Computed properties of HfMoGe2 (R-3m)

HfMoGe2 was modelled from HfTiGe2 (R-3m; itself made from TiC by substitution) by replacing Ti by Mo.

Our DFT code relaxed the cell in r2SCAN, with our DFT code's soft PAW datasets, plane waves to 500 eV, Gaussian smearing of 0.1 eV. A copy was also relaxed with the hybrid HSE06 (our DFT code).

Computing times, on virtual CPUs of a shared AMD EPYC server
Method | k-points | One run
r2SCAN (our DFT code) | 12×12×12 | 60 s on 1 CPU
TPSS (VASP) | 12×12×12 | not given
HSE06 (our DFT code) | 10×10×10 | 38 s on 8 CPUs
PBEsol+DMFT (w2dynamics) | 12×12×12 | not given
One run is the wall time to compute the 4-atom cell from scratch, at fixed geometry with those k-points, plus any analysis of its bands, orbitals and charges, which differs between methods. DMFT's k-points and times are for primitive cells, which can have fewer atoms, and one run covers its bands and all the iterations of its loop.

A machine-learned potential finds that this structure, once disturbed, distorts and gains at least 194 meV per atom. The plasma energy is the unscreened one, from the bands' slopes on the Fermi surface, which was sampled on a fine grid of its own, and not on the k-mesh. It is not the plasmon's energy, which is shifted by transitions between bands. Among metals that have been measured, Drude fits to optical data mostly come within 10% of such values for simple and noble metals. They are up to about 40% lower for transition metals and their compounds, and lower still for strongly correlated ones. The mean over directions is a root mean square. Spin-orbit coupling can matter with Hf: in tests on metals with 5d elements, it lowered the plasma energy by 5% typically and 17% at most. The product ρλ of resistivity and mean free path follows from the Fermi surface alone, which was sampled on a fine grid of its own, and not on the k-mesh. It assumes one mean free path λ for all electrons, and gives neither ρ nor λ by itself. The smaller it is, the less resistivity a thin film's or wire's surfaces add. As a guide to real films it is rough: among metals that have been measured, fits to resistivity against thickness match it for some, and are larger for most, at times tenfold. The mean over directions is a harmonic one, and can be far from the value in any one direction: here the values in the basal plane and along c differ by a factor of up to 2.0. Spin-orbit coupling can matter with Hf: in tests on W and Pt, it raised ρλ by 10 to 25%. HSE06 tends to make a metal's bands too wide and its moments too large, so a GGA is often nearer to measurement.

Formation energy (eV/atom): r2SCAN gives −0.097, HSE06 gives −0.063
Volume per atom (Å³): r2SCAN gives 18.13, HSE06 gives 17.96
Drude plasma energy (mean over directions), in eV: r2SCAN gives 3.12
Resistivity times mean free path, ρλ (mean over directions), in 10⁻¹⁶ Ω m²: r2SCAN gives 19.7

It has no band gap in r2SCAN, and the states at the Fermi level are mainly Mo d. It has none in HSE06 either. Dynamical mean-field theory (PBEsol+DMFT in w2dynamics; U = 3.2 eV and J = 0.53 eV on Mo d) describes the paramagnet at 600 K. Such results depend on U and J. The paramagnet is a Fermi liquid. It has a mass enhancement of 1.2 and no large unscreened d moment.

At 0 K, PBEsol in our DFT code finds no imaginary vibration at the zone centre, though the machine-learned potential PET-MAD-S 1.6 finds it unstable, with imaginary vibration in a supercell of 32 atoms (down to 124i cm⁻¹).

The crystal is trigonal (R-3m). Its primitive cell in fractional coordinates:
a, b, c = 3.689, 3.689, 6.513 Å; α, β, γ = 106.45°, 106.45°, 60°
Mo 0 0 0
Ge 0.7446 0.7446 0.2339
Ge 0.2554 0.2554 0.7661
Hf 0.5 0.5 0.5